Relaxed structures: Ni3Fe

The amount of Ti in Ni3Fe was varied, by putting it in place of one Fe atom in cells of 36 and 16 atoms. In each cell the atoms and the lattice relaxed.

Ti substituting for Fe in Ni3Fe (Pm-3m), 11.1% Ti, spin-polarized, relaxed in PBEsol:
{"group": "R-3", "cell": {"a": 8.567, "c": 18.172}, "sites": [["Fe", "6c", 0, 0, 0.3336], ["Fe", "18f", 0.0009, 0.6656, 0.7771], ["Ni", "9e", 0, 0.5, 0], ["Ni", "18f", 0.0006, 0.8317, 0.8876], ["Ni", "18f", 0.0008, 0.8341, 0.2225], ["Ni", "18f", 0.0012, 0.1673, 0.4447], ["Ni", "18f", 0.0034, 0.5021, 0.3333], ["Ti", "3a", 0, 0, 0]]}

Ti substituting for Fe in Ni3Fe (Pm-3m), 25% Ti, spin-polarized, relaxed in PBEsol:
{"group": "Im-3m", "cell": {"a": 7.017}, "sites": [["Fe", "6b", 0, 0, 0.5], ["Ni", "24h", 0, 0.2521, 0.2521], ["Ti", "2a", 0, 0, 0]]}
